Relaxed structures: CdSSe4

A uniaxial stress strained CdSSe4 along [100]. Positive strain is tensile. The atoms and the rest of the lattice relaxed, so that the only stress is the imposed one.

CdSSe4 (Pmn21), unstable to distortion according to a learned potential, relaxed in r2SCAN+D3(BJ) (VASP):
{"group": "Pmn2_1", "cell": {"a": 7.634, "b": 7.159, "c": 6.99}, "sites": [["Cd", "2a", 0, 0.5535, 0.2708], ["S", "2a", 0, 0.7196, 0.7638], ["Se", "2a", 0, 0.3924, 0.7874], ["Se", "2a", 0, 0.8516, 0.0377], ["Se", "4b", 0.226, 0.3367, 0.0179]]}

CdSSe4 (Pmn21), unstable to distortion according to a learned potential, relaxed in PBE+D3(BJ) (VASP):
{"group": "Pmn2_1", "cell": {"a": 7.63, "b": 7.045, "c": 6.926}, "sites": [["Cd", "2a", 0, 0.5439, 0.2727], ["S", "2a", 0, 0.7193, 0.7615], ["Se", "2a", 0, 0.3815, 0.7817], ["Se", "2a", 0, 0.853, 0.04], ["Se", "4b", 0.2282, 0.3275, 0.0199]]}

CdSSe4 (Pmn21), -1.6% uniaxial strain along [100], relaxed in r2SCAN+D3(BJ) (VASP):
{"group": "Pmn2_1", "cell": {"a": 7.512, "b": 7.164, "c": 7.048}, "sites": [["Cd", "2a", 0, 0.5521, 0.2691], ["S", "2a", 0, 0.7205, 0.7662], ["Se", "2a", 0, 0.3931, 0.7871], ["Se", "2a", 0, 0.8508, 0.0387], ["Se", "4b", 0.2273, 0.3359, 0.0172]]}

CdSSe4 (Pmn21), -1.6% uniaxial strain along [100], relaxed in PBE+D3(BJ) (VASP):
{"group": "Pmn2_1", "cell": {"a": 7.508, "b": 7.052, "c": 6.978}, "sites": [["Cd", "2a", 0, 0.5423, 0.2713], ["S", "2a", 0, 0.7196, 0.7638], ["Se", "2a", 0, 0.3818, 0.781], ["Se", "2a", 0, 0.8516, 0.0409], ["Se", "4b", 0.2293, 0.3263, 0.0193]]}

CdSSe4 (Pmn21), -0.8% uniaxial strain along [100], relaxed in r2SCAN+D3(BJ) (VASP):
{"group": "Pmn2_1", "cell": {"a": 7.573, "b": 7.162, "c": 7.019}, "sites": [["Cd", "2a", 0, 0.5529, 0.27], ["S", "2a", 0, 0.72, 0.765], ["Se", "2a", 0, 0.3928, 0.7873], ["Se", "2a", 0, 0.8512, 0.0382], ["Se", "4b", 0.2266, 0.3363, 0.0176]]}

CdSSe4 (Pmn21), -0.8% uniaxial strain along [100], relaxed in PBE+D3(BJ) (VASP):
{"group": "Pmn2_1", "cell": {"a": 7.569, "b": 7.051, "c": 6.953}, "sites": [["Cd", "2a", 0, 0.5433, 0.272], ["S", "2a", 0, 0.7195, 0.7626], ["Se", "2a", 0, 0.3818, 0.7814], ["Se", "2a", 0, 0.8523, 0.0404], ["Se", "4b", 0.2287, 0.327, 0.0196]]}

CdSSe4 (Pmn21), +0.8% uniaxial strain along [100], relaxed in r2SCAN+D3(BJ) (VASP):
{"group": "Pmn2_1", "cell": {"a": 7.695, "b": 7.156, "c": 6.961}, "sites": [["Cd", "2a", 0, 0.554, 0.2716], ["S", "2a", 0, 0.7192, 0.7626], ["Se", "2a", 0, 0.392, 0.7876], ["Se", "2a", 0, 0.852, 0.0374], ["Se", "4b", 0.2254, 0.337, 0.0182]]}

CdSSe4 (Pmn21), +0.8% uniaxial strain along [100], relaxed in PBE+D3(BJ) (VASP):
{"group": "Pmn2_1", "cell": {"a": 7.691, "b": 7.041, "c": 6.9}, "sites": [["Cd", "2a", 0, 0.5446, 0.2733], ["S", "2a", 0, 0.7192, 0.7604], ["Se", "2a", 0, 0.3813, 0.7821], ["Se", "2a", 0, 0.8536, 0.0396], ["Se", "4b", 0.2277, 0.328, 0.0201]]}

CdSSe4 (Pmn21), +1.6% uniaxial strain along [100], relaxed in r2SCAN+D3(BJ) (VASP):
{"group": "Pmn2_1", "cell": {"a": 7.756, "b": 7.15, "c": 6.93}, "sites": [["Cd", "2a", 0, 0.5542, 0.2723], ["S", "2a", 0, 0.7186, 0.7615], ["Se", "2a", 0, 0.3913, 0.7877], ["Se", "2a", 0, 0.8523, 0.037], ["Se", "4b", 0.2249, 0.3372, 0.0186]]}

CdSSe4 (Pmn21), +1.6% uniaxial strain along [100], relaxed in PBE+D3(BJ) (VASP):
{"group": "Pmn2_1", "cell": {"a": 7.752, "b": 7.039, "c": 6.873}, "sites": [["Cd", "2a", 0, 0.545, 0.2738], ["S", "2a", 0, 0.7191, 0.7593], ["Se", "2a", 0, 0.3812, 0.7824], ["Se", "2a", 0, 0.8541, 0.0393], ["Se", "4b", 0.2272, 0.3285, 0.0204]]}

CdSSe4 (Pmn21), +1.6% uniaxial strain along [100], other dimensions held, relaxed in r2SCAN+D3(BJ) (VASP):
{"group": "Pmn2_1", "cell": {"a": 7.756, "b": 7.159, "c": 6.99}, "sites": [["Cd", "2a", 0, 0.5575, 0.2715], ["S", "2a", 0, 0.7187, 0.762], ["Se", "2a", 0, 0.3927, 0.7899], ["Se", "2a", 0, 0.8529, 0.0352], ["Se", "4b", 0.2249, 0.3391, 0.0185]]}

CdSSe4 (Pmn21), +1.6% uniaxial strain along [100], other dimensions held, relaxed in PBE+D3(BJ) (VASP):
{"group": "Pmn2_1", "cell": {"a": 7.752, "b": 7.048, "c": 6.926}, "sites": [["Cd", "2a", 0, 0.5485, 0.2731], ["S", "2a", 0, 0.7187, 0.7594], ["Se", "2a", 0, 0.3822, 0.7846], ["Se", "2a", 0, 0.8547, 0.0371], ["Se", "4b", 0.2272, 0.3303, 0.0207]]}
